Relaxed structures: MnCr2SnO6

In MnCr2SnO6, one Mn atom in 4 was replaced by Fe, In or Bi. All runs used one cell of 40 atoms, in which the atoms and the lattice relaxed.

MnCr2SnO6 (R3), spin-polarized, relaxed in r2SCAN+rVV10:
{"group": "R3", "cell": {"a": 5.159, "c": 13.757}, "sites": [["Cr", "3a", 0, 0, 0.2854], ["Cr", "3a", 0, 0, 0.7861], ["Mn", "3a", 0, 0, 0.9999], ["O", "9b", 0.0167, 0.3716, 0.5464], ["O", "9b", 0.0219, 0.6323, 0.0493], ["Sn", "3a", 0, 0, 0.4907]]}

MnCr2SnO6 (R3), spin-polarized, relaxed in HSE06:
{"group": "R3", "cell": {"a": 5.163, "c": 13.813}, "sites": [["Cr", "3a", 0, 0, 0.2131], ["Cr", "3a", 0, 0, 0.7143], ["Mn", "3a", 0, 0, 0.9996], ["O", "9b", 0.0363, 0.3486, 0.7875], ["O", "9b", 0.059, 0.7031, 0.2838], ["Sn", "3a", 0, 0, 0.51]]}

Fe substituting for Mn in MnCr2SnO6 (R3), 1 in 4, spin-polarized, relaxed in r2SCAN:
{"group": "R3", "cell": {"a": 10.325, "c": 13.818}, "sites": [["Cr", "3a", 0, 0, 0.2856], ["Cr", "3a", 0, 0, 0.7862], ["Cr", "9b", 0.0008, 0.5005, 0.786], ["Cr", "9b", 0.1669, 0.8328, 0.619], ["Fe", "3a", 0, 0, 0.9954], ["Mn", "9b", 0.0002, 0.4999, 0.9991], ["O", "9b", 0.0185, 0.3437, 0.2128], ["O", "9b", 0.0191, 0.8438, 0.2136], ["O", "9b", 0.0275, 0.6781, 0.7166], ["O", "9b", 0.0283, 0.1786, 0.7165], ["O", "9b", 0.1542, 0.4767, 0.7157], ["O", "9b", 0.1559, 0.6747, 0.2132], ["O", "9b", 0.1561, 0.0175, 0.3828], ["O", "9b", 0.1564, 0.1471, 0.8812], ["Sn", "3a", 0, 0, 0.4903], ["Sn", "9b", 0.1669, 0.8328, 0.8236]]}

Fe substituting for Mn in MnCr2SnO6 (R3), 1 in 4, spin-polarized, relaxed in PBEsol:
{"group": "R3", "cell": {"a": 10.269, "c": 13.738}, "sites": [["Cr", "3a", 0, 0, 0.286], ["Cr", "3a", 0, 0, 0.7854], ["Cr", "9b", 0.0008, 0.5004, 0.785], ["Cr", "9b", 0.1668, 0.8328, 0.6194], ["Fe", "3a", 0, 0, 0.9938], ["Mn", "9b", 0.0002, 0.4997, 0.9979], ["O", "9b", 0.0211, 0.3457, 0.2134], ["O", "9b", 0.0219, 0.8458, 0.2142], ["O", "9b", 0.0256, 0.6769, 0.7161], ["O", "9b", 0.0265, 0.1774, 0.7161], ["O", "9b", 0.1541, 0.6755, 0.2139], ["O", "9b", 0.1547, 0.4783, 0.7153], ["O", "9b", 0.1561, 0.1446, 0.8816], ["O", "9b", 0.1571, 0.0168, 0.3823], ["Sn", "3a", 0, 0, 0.4917], ["Sn", "9b", 0.167, 0.8327, 0.825]]}

Fe substituting for Mn in MnCr2SnO6 (R3), 1 in 4, spin-polarized, relaxed in r2SCAN+rVV10:
{"group": "R3", "cell": {"a": 10.305, "c": 13.755}, "sites": [["Cr", "3a", 0, 0, 0.2855], ["Cr", "3a", 0, 0, 0.786], ["Cr", "9b", 0.0008, 0.5005, 0.7858], ["Cr", "9b", 0.1669, 0.8329, 0.6189], ["Fe", "3a", 0, 0, 0.9958], ["Mn", "9b", 0.0002, 0.4999, 0.9995], ["O", "9b", 0.0188, 0.344, 0.2128], ["O", "9b", 0.0195, 0.8441, 0.2136], ["O", "9b", 0.0275, 0.678, 0.7163], ["O", "9b", 0.0282, 0.1785, 0.7163], ["O", "9b", 0.1541, 0.4767, 0.7155], ["O", "9b", 0.1556, 0.6748, 0.2132], ["O", "9b", 0.1562, 0.0176, 0.3825], ["O", "9b", 0.1564, 0.1469, 0.8811], ["Sn", "3a", 0, 0, 0.4906], ["Sn", "9b", 0.1669, 0.8328, 0.824]]}

In substituting for Mn in MnCr2SnO6 (R3), 1 in 4, spin-polarized, relaxed in r2SCAN:
{"group": "R3", "cell": {"a": 10.396, "c": 13.898}, "sites": [["Cr", "3a", 0, 0, 0.2857], ["Cr", "3a", 0, 0, 0.7834], ["Cr", "9b", 0.0051, 0.5022, 0.2852], ["Cr", "9b", 0.1662, 0.831, 0.121], ["In", "3a", 0, 0, 0.998], ["Mn", "9b", 0.0019, 0.5012, 0.999], ["O", "9b", 0.0177, 0.8432, 0.2122], ["O", "9b", 0.0194, 0.3433, 0.2125], ["O", "9b", 0.0268, 0.1781, 0.7166], ["O", "9b", 0.0285, 0.6798, 0.7173], ["O", "9b", 0.1484, 0.4714, 0.7156], ["O", "9b", 0.1555, 0.0171, 0.3827], ["O", "9b", 0.1578, 0.1465, 0.8809], ["O", "9b", 0.1582, 0.6761, 0.2134], ["Sn", "3a", 0, 0, 0.489], ["Sn", "9b", 0.0009, 0.5001, 0.4906]]}

In substituting for Mn in MnCr2SnO6 (R3), 1 in 4, spin-polarized, relaxed in PBEsol:
{"group": "R3", "cell": {"a": 10.353, "c": 13.789}, "sites": [["Cr", "3a", 0, 0, 0.2857], ["Cr", "3a", 0, 0, 0.7824], ["Cr", "9b", 0.0062, 0.5025, 0.2855], ["Cr", "9b", 0.1665, 0.8306, 0.12], ["In", "3a", 0, 0, 0.9996], ["Mn", "9b", 0.0018, 0.5013, 0.9978], ["O", "9b", 0.0206, 0.8457, 0.2123], ["O", "9b", 0.023, 0.3462, 0.2131], ["O", "9b", 0.025, 0.1763, 0.7159], ["O", "9b", 0.027, 0.6788, 0.7166], ["O", "9b", 0.1462, 0.4696, 0.7152], ["O", "9b", 0.1561, 0.6767, 0.214], ["O", "9b", 0.1563, 0.0163, 0.3821], ["O", "9b", 0.1589, 0.1433, 0.881], ["Sn", "3a", 0, 0, 0.4904], ["Sn", "9b", 0.0017, 0.5005, 0.4928]]}

In substituting for Mn in MnCr2SnO6 (R3), 1 in 4, spin-polarized, relaxed in r2SCAN+rVV10:
{"group": "R3", "cell": {"a": 10.376, "c": 13.832}, "sites": [["Cr", "3a", 0, 0, 0.2855], ["Cr", "3a", 0, 0, 0.7834], ["Cr", "9b", 0.0051, 0.5022, 0.2851], ["Cr", "9b", 0.1662, 0.831, 0.1208], ["In", "3a", 0, 0, 0.9987], ["Mn", "9b", 0.0018, 0.5012, 0.9994], ["O", "9b", 0.018, 0.8436, 0.2121], ["O", "9b", 0.0198, 0.3437, 0.2125], ["O", "9b", 0.0267, 0.178, 0.7164], ["O", "9b", 0.0285, 0.6797, 0.7171], ["O", "9b", 0.148, 0.4711, 0.7154], ["O", "9b", 0.1556, 0.0172, 0.3825], ["O", "9b", 0.1578, 0.1461, 0.8809], ["O", "9b", 0.1579, 0.6761, 0.2134], ["Sn", "3a", 0, 0, 0.4894], ["Sn", "9b", 0.001, 0.5001, 0.4911]]}

Bi substituting for Mn in MnCr2SnO6 (R3), 1 in 4, spin-polarized, relaxed in r2SCAN:
{"group": "R3", "cell": {"a": 10.474, "c": 13.88}, "sites": [["Bi", "3a", 0, 0, 0.0113], ["Cr", "3a", 0, 0, 0.2845], ["Cr", "3a", 0, 0, 0.785], ["Cr", "9b", 0.01, 0.5032, 0.2851], ["Cr", "9b", 0.1685, 0.8298, 0.1207], ["Mn", "9b", 0.001, 0.5008, 0.9995], ["O", "9b", 0.0159, 0.8441, 0.2082], ["O", "9b", 0.0216, 0.3444, 0.213], ["O", "9b", 0.025, 0.1731, 0.717], ["O", "9b", 0.0298, 0.6809, 0.7167], ["O", "9b", 0.1294, 0.4523, 0.7148], ["O", "9b", 0.1532, 0.015, 0.3824], ["O", "9b", 0.1596, 0.6767, 0.2132], ["O", "9b", 0.1601, 0.1467, 0.8809], ["Sn", "3a", 0, 0, 0.4884], ["Sn", "9b", 0.0041, 0.5005, 0.491]]}

Bi substituting for Mn in MnCr2SnO6 (R3), 1 in 4, spin-polarized, relaxed in PBEsol:
{"group": "R3", "cell": {"a": 10.46, "c": 13.584}, "sites": [["Bi", "3a", 0, 0, 0.016], ["Cr", "3a", 0, 0, 0.2832], ["Cr", "3a", 0, 0, 0.7836], ["Cr", "9b", 0.011, 0.5025, 0.2854], ["Cr", "9b", 0.1686, 0.8291, 0.1178], ["Mn", "9b", 0.1656, 0.8321, 0.332], ["O", "9b", 0.0227, 0.85, 0.2074], ["O", "9b", 0.0238, 0.171, 0.7162], ["O", "9b", 0.0287, 0.6805, 0.7158], ["O", "9b", 0.031, 0.3514, 0.2136], ["O", "9b", 0.1261, 0.4496, 0.7138], ["O", "9b", 0.1536, 0.0149, 0.3802], ["O", "9b", 0.1554, 0.6759, 0.2128], ["O", "9b", 0.1612, 0.1386, 0.8822], ["Sn", "3a", 0, 0, 0.491], ["Sn", "9b", 0.0056, 0.5009, 0.4973]]}

Bi substituting for Mn in MnCr2SnO6 (R3), 1 in 4, spin-polarized, relaxed in r2SCAN+rVV10:
{"group": "R3", "cell": {"a": 10.456, "c": 13.796}, "sites": [["Bi", "3a", 0, 0, 0.013], ["Cr", "3a", 0, 0, 0.2842], ["Cr", "3a", 0, 0, 0.7852], ["Cr", "9b", 0.0099, 0.5031, 0.285], ["Cr", "9b", 0.1685, 0.8297, 0.1202], ["Mn", "9b", 0.0008, 0.5007, 0.9999], ["O", "9b", 0.0163, 0.8448, 0.2078], ["O", "9b", 0.0224, 0.3451, 0.2129], ["O", "9b", 0.025, 0.1729, 0.7169], ["O", "9b", 0.0297, 0.6809, 0.7165], ["O", "9b", 0.1288, 0.4518, 0.7144], ["O", "9b", 0.1532, 0.015, 0.382], ["O", "9b", 0.1593, 0.6768, 0.2131], ["O", "9b", 0.16, 0.146, 0.8813], ["Sn", "3a", 0, 0, 0.4889], ["Sn", "9b", 0.0043, 0.5005, 0.4918]]}
